Relaxed structures: SnGe7

One point defect at a time was put into SnGe7: Sn vacancy; Ge vacancy (next to 4 Ge). The perfect cell has 32 atoms. Its lattice was held, and the atoms relaxed.

SnGe7 (P-43m), relaxed in RPBE (VASP):
{"group": "P-43m", "cell": {"a": 5.954}, "sites": [["Ge", "3d", 0, 0, 0.5], ["Ge", "4e", 0.2421, 0.2421, 0.7579], ["Sn", "1b", 0.5, 0.5, 0.5]]}

A neutral Sn vacancy in SnGe7 (P-43m), 32-atom cell, relaxed in PBE (GPAW):
{"group": "I-43m", "cell": {"a": 11.763}, "sites": [["Ge", "8c", 0.1082, 0.1082, 0.8918], ["Ge", "24g", 0, 0.2443, 0.2443], ["Ge", "24g", 0.1299, 0.3683, 0.6317], ["Sn", "6b", 0, 0, 0.5]]}

A neutral Sn vacancy in SnGe7 (P-43m), 32-atom cell, relaxed in RPBE (VASP):
{"group": "I-43m", "cell": {"a": 11.908}, "sites": [["Ge", "8c", 0.1112, 0.1112, 0.8888], ["Ge", "24g", 0.0004, 0.2451, 0.2451], ["Ge", "24g", 0.13, 0.3688, 0.6312], ["Sn", "6b", 0, 0, 0.5]]}

A neutral Ge vacancy (next to 4 Ge) in SnGe7 (P-43m), 32-atom cell, relaxed in PBE (GPAW):
{"group": "I-42m", "cell": {"a": 11.763, "c": 11.763}, "sites": [["Ge", "2b", 0, 0, 0.5], ["Ge", "4c", 0, 0.5, 0], ["Ge", "8i", 0.0947, 0.0947, 0.8694], ["Ge", "8i", 0.1277, 0.1277, 0.3761], ["Ge", "16j", 0.0015, 0.2474, 0.7464], ["Ge", "16j", 0.119, 0.3745, 0.1293], ["Sn", "8i", 0.2336, 0.2336, 0.9959]]}

A neutral Ge vacancy (next to 4 Ge) in SnGe7 (P-43m), 32-atom cell, relaxed in RPBE (VASP):
{"group": "I-42m", "cell": {"a": 11.908, "c": 11.908}, "sites": [["Ge", "2b", 0, 0, 0.5], ["Ge", "4c", 0, 0.5, 0], ["Ge", "8i", 0.097, 0.097, 0.8685], ["Ge", "8i", 0.1272, 0.1272, 0.3755], ["Ge", "16j", 0.0013, 0.248, 0.7464], ["Ge", "16j", 0.119, 0.3747, 0.129], ["Sn", "8i", 0.2348, 0.2348, 0.996]]}
